Crystal record: Au2PbGeSe4 (I-4)

Au2PbGeSe4 was built from Cu2PbGeSe4 (I-4; itself made from CuInSe2 by substitution) by replacing Cu by Au.

Structure relaxed by PBEsol in the program GPAW. Also run on that structure: r2SCAN (GPAW). Relaxed separately: the machine-learned potential PET-MAD-S 1.6.

Computing times, on virtual CPUs of a shared server
Method | k-points | One run
PBEsol (GPAW) | 6×6×6 | 3.9 min on 2 CPUs
r2SCAN (GPAW) | 6×6×6 | 11 min on 2 CPUs
PET-MAD-S 1.6 | n/a | under 1 s on 1 CPU
One run is the wall time to compute the 8-atom cell from scratch, at fixed geometry with those k-points, plus any analysis of its bands, orbitals and charges, which differs between methods.

A machine-learned potential finds that this structure, once disturbed, distorts and gains at least 58 meV per atom. Spin-orbit coupling is left out of the properties listed below, though the crystal holds Pb.

Method | Band gap (eV) | Formation energy (eV/atom) | Volume per atom (Å³)
PBEsol | 0.13 | −0.078 | 27.64
PET-MAD-S 1.6 | n/a | −0.129 | 28.11
r2SCAN | 0.34 | n/a | n/a

Local-orbital RPBE in the program SIESTA disagrees on the volume per atom, giving 31.48 Å³.

At 0 K, PET-MAD-S 1.6 finds it unstable, with imaginary vibration at the zone centre (down to 39i cm⁻¹).

data_Au2PbGeSe4
_symmetry_space_group_name_H-M 'I-4'
_symmetry_Int_Tables_number 82
_cell_length_a 5.915
_cell_length_b 5.915
_cell_length_c 12.637
_cell_angle_alpha 90
_cell_angle_beta 90
_cell_angle_gamma 90
loop_
_atom_site_label
_atom_site_fract_x
_atom_site_fract_y
_atom_site_fract_z
Au1 0 0 0
Au2 0 0.5 0.25
Ge1 0 0 0.5
Se1 0.2372 0.2893 0.1085
Pb1 0.5 0 0.25

Ge has 4 Se at 2.42 Å; Pb has 4 Se at 2.92 Å; Au has 4 Se at 2.59 to 2.60 Å.